Relaxed structures: Hg2SeTe

In Hg2SeTe, every Hg atom was replaced by Zn or Cd. Each began in the structure of Hg2SeTe, and the atoms and the lattice relaxed within its symmetry.

Hg2SeTe (R3m), relaxed in PBEsol (VASP):
{"group": "R3m", "cell": {"a": 4.481, "c": 43.845}, "sites": [["Hg", "3a", 0, 0, 0.0004], ["Hg", "3a", 0, 0, 0.2455], ["Hg", "3a", 0, 0, 0.4997], ["Hg", "3a", 0, 0, 0.7546], ["Se", "3a", 0, 0, 0.5606], ["Se", "3a", 0, 0, 0.815], ["Te", "3a", 0, 0, 0.0642], ["Te", "3a", 0, 0, 0.3099]]}

Hg2SeTe (R3m), relaxed in OFR2 (VASP):
{"group": "R3m", "cell": {"a": 4.486, "c": 43.889}, "sites": [["Hg", "3a", 0, 0, 0.2454], ["Hg", "3a", 0, 0, 0.5004], ["Hg", "3a", 0, 0, 0.7546], ["Hg", "3a", 0, 0, 0.9995], ["Se", "3a", 0, 0, 0.1849], ["Se", "3a", 0, 0, 0.4394], ["Te", "3a", 0, 0, 0.6901], ["Te", "3a", 0, 0, 0.9357]]}

Hg2SeTe (R3m), relaxed in LDA (SIESTA):
{"group": "R3m", "cell": {"a": 4.391, "c": 42.742}, "sites": [["Hg", "3a", 0, 0, 0.0004], ["Hg", "3a", 0, 0, 0.2449], ["Hg", "3a", 0, 0, 0.4993], ["Hg", "3a", 0, 0, 0.7548], ["Se", "3a", 0, 0, 0.5607], ["Se", "3a", 0, 0, 0.8156], ["Te", "3a", 0, 0, 0.0645], ["Te", "3a", 0, 0, 0.3098]]}

Zn2SeTe (R3m), relaxed in PBEsol (VASP):
{"group": "R3m", "cell": {"a": 4.146, "c": 40.544}, "sites": [["Se", "3a", 0, 0, 0.1848], ["Se", "3a", 0, 0, 0.4397], ["Te", "3a", 0, 0, 0.6902], ["Te", "3a", 0, 0, 0.9354], ["Zn", "3a", 0, 0, 0.2449], ["Zn", "3a", 0, 0, 0.5002], ["Zn", "3a", 0, 0, 0.755], ["Zn", "3a", 0, 0, 0.9998]]}

Zn2SeTe (R3m), relaxed in OFR2 (VASP):
{"group": "R3m", "cell": {"a": 4.137, "c": 40.458}, "sites": [["Se", "3a", 0, 0, 0.5602], ["Se", "3a", 0, 0, 0.8152], ["Te", "3a", 0, 0, 0.0646], ["Te", "3a", 0, 0, 0.3098], ["Zn", "3a", 0, 0, 0.0004], ["Zn", "3a", 0, 0, 0.2451], ["Zn", "3a", 0, 0, 0.4997], ["Zn", "3a", 0, 0, 0.755]]}

Zn2SeTe (R3m), relaxed in LDA (SIESTA):
{"group": "R3m", "cell": {"a": 4.094, "c": 39.874}, "sites": [["Se", "3a", 0, 0, 0.5603], ["Se", "3a", 0, 0, 0.816], ["Te", "3a", 0, 0, 0.0648], ["Te", "3a", 0, 0, 0.3093], ["Zn", "3a", 0, 0, 0.0002], ["Zn", "3a", 0, 0, 0.2441], ["Zn", "3a", 0, 0, 0.4996], ["Zn", "3a", 0, 0, 0.7557]]}

Cd2SeTe (R3m), relaxed in PBEsol (VASP):
{"group": "R3m", "cell": {"a": 4.452, "c": 43.554}, "sites": [["Cd", "3a", 0, 0, 0.0002], ["Cd", "3a", 0, 0, 0.245], ["Cd", "3a", 0, 0, 0.4998], ["Cd", "3a", 0, 0, 0.755], ["Se", "3a", 0, 0, 0.5605], ["Se", "3a", 0, 0, 0.8155], ["Te", "3a", 0, 0, 0.0644], ["Te", "3a", 0, 0, 0.3096]]}

Cd2SeTe (R3m), relaxed in OFR2 (VASP):
{"group": "R3m", "cell": {"a": 4.45, "c": 43.555}, "sites": [["Cd", "3a", 0, 0, 0.0002], ["Cd", "3a", 0, 0, 0.245], ["Cd", "3a", 0, 0, 0.4998], ["Cd", "3a", 0, 0, 0.7551], ["Se", "3a", 0, 0, 0.5605], ["Se", "3a", 0, 0, 0.8156], ["Te", "3a", 0, 0, 0.0644], ["Te", "3a", 0, 0, 0.3095]]}

Cd2SeTe (R3m), relaxed in LDA (SIESTA):
{"group": "R3m", "cell": {"a": 4.374, "c": 42.805}, "sites": [["Cd", "3a", 0, 0, 0.0002], ["Cd", "3a", 0, 0, 0.2446], ["Cd", "3a", 0, 0, 0.4997], ["Cd", "3a", 0, 0, 0.7553], ["Se", "3a", 0, 0, 0.5606], ["Se", "3a", 0, 0, 0.8158], ["Te", "3a", 0, 0, 0.0644], ["Te", "3a", 0, 0, 0.3093]]}

Cd2SeTe (R3m), held on the lattice of Hg2SeTe, relaxed in PBEsol (VASP):
{"group": "R3m", "cell": {"a": 4.481, "c": 43.846}, "sites": [["Cd", "3a", 0, 0, 0.2451], ["Cd", "3a", 0, 0, 0.5002], ["Cd", "3a", 0, 0, 0.7549], ["Cd", "3a", 0, 0, 0.9998], ["Se", "3a", 0, 0, 0.1846], ["Se", "3a", 0, 0, 0.4395], ["Te", "3a", 0, 0, 0.6904], ["Te", "3a", 0, 0, 0.9356]]}

Cd2SeTe (R3m), held on the lattice of Hg2SeTe, relaxed in OFR2 (VASP):
{"group": "R3m", "cell": {"a": 4.486, "c": 43.889}, "sites": [["Cd", "3a", 0, 0, 0.0002], ["Cd", "3a", 0, 0, 0.245], ["Cd", "3a", 0, 0, 0.4998], ["Cd", "3a", 0, 0, 0.755], ["Se", "3a", 0, 0, 0.5605], ["Se", "3a", 0, 0, 0.8154], ["Te", "3a", 0, 0, 0.0644], ["Te", "3a", 0, 0, 0.3096]]}

Cd2SeTe (R3m), held on the lattice of Hg2SeTe, relaxed in LDA (SIESTA):
{"group": "R3m", "cell": {"a": 4.392, "c": 42.742}, "sites": [["Cd", "3a", 0, 0, 0.0001], ["Cd", "3a", 0, 0, 0.2445], ["Cd", "3a", 0, 0, 0.4996], ["Cd", "3a", 0, 0, 0.7553], ["Se", "3a", 0, 0, 0.5606], ["Se", "3a", 0, 0, 0.8159], ["Te", "3a", 0, 0, 0.0645], ["Te", "3a", 0, 0, 0.3094]]}
